Relaxed structures: Ta2PdS6

In Ta2PdS6, every Pd atom was replaced by Sn or Pb. Each began in the structure of Ta2PdS6, and the atoms and the lattice relaxed within its symmetry.

Ta2SnS6 (C2/m), relaxed in PBE+D3(BJ) (VASP):
{"group": "C2/m", "cell": {"a": 11.416, "b": 3.212, "c": 10.213, "beta": 107.58}, "sites": [["S", "4i", 0.0295, 0, 0.2749], ["S", "4i", 0.1539, 0.5, 0.5424], ["S", "4i", 0.2461, 0, 0.1442], ["Sn", "2a", 0, 0, 0], ["Ta", "4i", 0.2025, 0.5, 0.3077]]}
